Relaxed structures: VSe2

In a sheet of VSe2, every V atom was replaced by Hf, Ta or Pt. Each began in the structure of VSe2, and the atoms and the in-plane lattice relaxed within its symmetry.

A sheet of TaSe2, held on the lattice of VSe2, relaxed in PBE (VASP):
3
Lattice="3.3451 0 0 -1.6726 2.897 0 0 0 16.0698" pbc="T T F"
Se 0 1.931 6.309
Ta 0 0 8.035
Se 1.673 0.966 9.761
